Relaxed structures: In3GaO6

In In3GaO6, one In atom in 12 (site 1 of 3) was replaced by Sc, Zn or Sn. All runs used one cell of 40 atoms, in which the atoms and the lattice relaxed.

Sc substituting for In (site 1 of 3) in In3GaO6 (R3), 1 in 12, relaxed in PBEsol (VASP):
{"group": "R3", "cell": {"a": 10.763, "c": 14.214}, "sites": [["Ga", "3a", 0, 0, 0.8521], ["Ga", "9b", 0.1669, 0.8321, 0.1864], ["In", "3a", 0, 0, 0.1419], ["In", "3a", 0, 0, 0.3579], ["In", "9b", 0.0002, 0.5001, 0.6383], ["In", "9b", 0.0003, 0.4999, 0.1424], ["In", "9b", 0.0015, 0.5006, 0.3579], ["O", "9b", 0.0014, 0.1416, 0.7523], ["O", "9b", 0.0035, 0.6449, 0.7544], ["O", "9b", 0.0044, 0.8243, 0.5829], ["O", "9b", 0.0056, 0.3191, 0.5821], ["O", "9b", 0.0152, 0.8529, 0.2492], ["O", "9b", 0.0215, 0.1925, 0.0875], ["O", "9b", 0.17, 0.4776, 0.087], ["O", "9b", 0.1722, 0.1522, 0.9153], ["Sc", "3a", 0, 0, 0.641]]}

Zn substituting for In (site 1 of 3) in In3GaO6 (R3), 1 in 12, spin-polarized, relaxed in PBEsol (VASP):
{"group": "R3", "cell": {"a": 10.744, "c": 14.203}, "sites": [["Ga", "3a", 0, 0, 0.8493], ["Ga", "9b", 0.1675, 0.3355, 0.1873], ["In", "3a", 0, 0, 0.1411], ["In", "3a", 0, 0, 0.358], ["In", "9b", 0.0012, 0.5008, 0.6386], ["In", "9b", 0.0023, 0.5019, 0.1429], ["In", "9b", 0.0062, 0.5029, 0.3573], ["O", "9b", 0.0048, 0.6449, 0.7547], ["O", "9b", 0.0048, 0.825, 0.583], ["O", "9b", 0.0058, 0.3198, 0.582], ["O", "9b", 0.0154, 0.8529, 0.2494], ["O", "9b", 0.0193, 0.1924, 0.0875], ["O", "9b", 0.1415, 0.0015, 0.7528], ["O", "9b", 0.1702, 0.4772, 0.0868], ["O", "9b", 0.1722, 0.1521, 0.9152], ["Zn", "3a", 0, 0, 0.6391]]}

Sn substituting for In (site 1 of 3) in In3GaO6 (R3), 1 in 12, relaxed in PBEsol (VASP):
{"group": "R3", "cell": {"a": 10.818, "c": 14.256}, "sites": [["Ga", "3a", 0, 0, 0.8566], ["Ga", "9b", 0.1649, 0.3335, 0.1853], ["In", "3a", 0, 0, 0.1437], ["In", "3a", 0, 0, 0.359], ["In", "9b", 0.1665, 0.3336, 0.4745], ["In", "9b", 0.1674, 0.8323, 0.9712], ["In", "9b", 0.1682, 0.8314, 0.6917], ["O", "9b", 0.0028, 0.6441, 0.7552], ["O", "9b", 0.0038, 0.8253, 0.584], ["O", "9b", 0.0041, 0.1425, 0.7509], ["O", "9b", 0.0075, 0.3206, 0.5812], ["O", "9b", 0.0171, 0.8537, 0.2497], ["O", "9b", 0.0233, 0.1921, 0.0871], ["O", "9b", 0.1695, 0.4772, 0.0872], ["O", "9b", 0.1731, 0.1532, 0.9145], ["Sn", "3a", 0, 0, 0.6431]]}
